Relaxed structures: Ta2Pd3

In Ta2Pd3, one Ta atom in 10 was replaced by V, Nb or W. All runs used one cell of 25 atoms, in which the atoms and the lattice relaxed.

Ta2Pd3 (I4/mmm), relaxed in HSE06:
{"group": "I4/mmm", "cell": {"a": 2.821, "c": 19.9}, "sites": [["Pd", "2a", 0, 0, 0], ["Pd", "4e", 0, 0, 0.1983], ["Ta", "4e", 0, 0, 0.3979]]}

V substituting for Ta in Ta2Pd3 (I4/mmm), 1 in 10, relaxed in r2SCAN:
{"group": "I4", "cell": {"a": 6.274, "c": 19.931}, "sites": [["Pd", "2a", 0, 0, 0.6027], ["Pd", "2a", 0, 0, 0.7987], ["Pd", "2a", 0, 0, 0.9989], ["Pd", "8c", 0.0984, 0.2981, 0.1021], ["Pd", "8c", 0.0989, 0.2987, 0.2992], ["Pd", "8c", 0.0991, 0.2999, 0.499], ["Ta", "2a", 0, 0, 0.4016], ["Ta", "8c", 0.0993, 0.2998, 0.9016], ["Ta", "8c", 0.1114, 0.3033, 0.698], ["V", "2a", 0, 0, 0.1985]]}

V substituting for Ta in Ta2Pd3 (I4/mmm), 1 in 10, relaxed in PBEsol:
{"group": "I4", "cell": {"a": 6.243, "c": 19.747}, "sites": [["Pd", "2a", 0, 0, 0.6023], ["Pd", "2a", 0, 0, 0.7988], ["Pd", "2a", 0, 0, 0.9992], ["Pd", "8c", 0.0984, 0.2982, 0.1018], ["Pd", "8c", 0.0989, 0.2986, 0.2992], ["Pd", "8c", 0.0991, 0.2999, 0.4993], ["Ta", "2a", 0, 0, 0.4019], ["Ta", "8c", 0.0995, 0.2998, 0.9019], ["Ta", "8c", 0.1114, 0.303, 0.6978], ["V", "2a", 0, 0, 0.1981]]}

V substituting for Ta in Ta2Pd3 (I4/mmm), 1 in 10, relaxed in HSE06:
{"group": "I4", "cell": {"a": 6.269, "c": 19.92}, "sites": [["Pd", "2a", 0, 0, 0.6034], ["Pd", "2a", 0, 0, 0.7985], ["Pd", "2a", 0, 0, 0.9985], ["Pd", "8c", 0.0988, 0.2976, 0.1023], ["Pd", "8c", 0.099, 0.2998, 0.4986], ["Pd", "8c", 0.0992, 0.2988, 0.2993], ["Ta", "2a", 0, 0, 0.4016], ["Ta", "8c", 0.0988, 0.2998, 0.9017], ["Ta", "8c", 0.1101, 0.3052, 0.6978], ["V", "2a", 0, 0, 0.1989]]}

Nb substituting for Ta in Ta2Pd3 (I4/mmm), 1 in 10, relaxed in r2SCAN:
{"group": "I4", "cell": {"a": 6.308, "c": 19.936}, "sites": [["Nb", "2a", 0, 0, 0.1983], ["Pd", "2a", 0, 0, 0.6016], ["Pd", "2a", 0, 0, 0.7998], ["Pd", "2a", 0, 0, 0.9987], ["Pd", "8c", 0.0999, 0.2999, 0.4986], ["Pd", "8c", 0.1005, 0.3007, 0.3003], ["Pd", "8c", 0.1006, 0.3008, 0.1011], ["Ta", "2a", 0, 0, 0.4018], ["Ta", "8c", 0.1, 0.2999, 0.902], ["Ta", "8c", 0.101, 0.3008, 0.6979]]}

Nb substituting for Ta in Ta2Pd3 (I4/mmm), 1 in 10, relaxed in PBEsol:
{"group": "I4", "cell": {"a": 6.276, "c": 19.751}, "sites": [["Nb", "2a", 0, 0, 0.198], ["Pd", "2a", 0, 0, 0.6012], ["Pd", "2a", 0, 0, 0.7998], ["Pd", "2a", 0, 0, 0.9991], ["Pd", "8c", 0.0999, 0.2999, 0.4989], ["Pd", "8c", 0.1004, 0.3006, 0.3003], ["Pd", "8c", 0.1004, 0.3007, 0.1008], ["Ta", "2a", 0, 0, 0.402], ["Ta", "8c", 0.1, 0.2999, 0.9022], ["Ta", "8c", 0.1015, 0.3007, 0.6977]]}

Nb substituting for Ta in Ta2Pd3 (I4/mmm), 1 in 10, relaxed in HSE06:
{"group": "I4", "cell": {"a": 6.305, "c": 19.914}, "sites": [["Nb", "2a", 0, 0, 0.1983], ["Pd", "2a", 0, 0, 0.602], ["Pd", "2a", 0, 0, 0.7997], ["Pd", "2a", 0, 0, 0.9984], ["Pd", "8c", 0.0999, 0.2999, 0.4983], ["Pd", "8c", 0.1005, 0.3006, 0.3003], ["Pd", "8c", 0.1006, 0.3006, 0.1015], ["Ta", "2a", 0, 0, 0.4019], ["Ta", "8c", 0.0999, 0.2999, 0.902], ["Ta", "8c", 0.1013, 0.3013, 0.6978]]}

W substituting for Ta in Ta2Pd3 (I4/mmm), 1 in 10, relaxed in r2SCAN:
{"group": "I4", "cell": {"a": 6.29, "c": 19.942}, "sites": [["Pd", "2a", 0, 0, 0.6027], ["Pd", "2a", 0, 0, 0.7987], ["Pd", "2a", 0, 0, 0.9985], ["Pd", "8c", 0.0989, 0.2999, 0.4988], ["Pd", "8c", 0.0997, 0.2994, 0.3], ["Pd", "8c", 0.1, 0.2999, 0.1013], ["Ta", "2a", 0, 0, 0.4021], ["Ta", "8c", 0.0995, 0.2996, 0.9017], ["Ta", "8c", 0.1105, 0.304, 0.698], ["W", "2a", 0, 0, 0.1983]]}

W substituting for Ta in Ta2Pd3 (I4/mmm), 1 in 10, relaxed in PBEsol:
{"group": "I4", "cell": {"a": 6.259, "c": 19.762}, "sites": [["Pd", "2a", 0, 0, 0.0022], ["Pd", "2a", 0, 0, 0.1989], ["Pd", "2a", 0, 0, 0.3989], ["Pd", "8c", 0.0989, 0.2999, 0.8992], ["Pd", "8c", 0.0996, 0.2994, 0.6999], ["Pd", "8c", 0.0999, 0.2998, 0.501], ["Ta", "2a", 0, 0, 0.8023], ["Ta", "8c", 0.0997, 0.2997, 0.302], ["Ta", "8c", 0.1099, 0.3035, 0.0978], ["W", "2a", 0, 0, 0.5981]]}

W substituting for Ta in Ta2Pd3 (I4/mmm), 1 in 10, relaxed in HSE06:
{"group": "I4", "cell": {"a": 6.289, "c": 19.907}, "sites": [["Pd", "2a", 0, 0, 0.6032], ["Pd", "2a", 0, 0, 0.7986], ["Pd", "2a", 0, 0, 0.9983], ["Pd", "8c", 0.0989, 0.2999, 0.4985], ["Pd", "8c", 0.0998, 0.2994, 0.3], ["Pd", "8c", 0.1001, 0.2998, 0.1017], ["Ta", "2a", 0, 0, 0.4022], ["Ta", "8c", 0.0994, 0.2996, 0.9018], ["Ta", "8c", 0.1109, 0.3047, 0.6979], ["W", "2a", 0, 0, 0.1985]]}
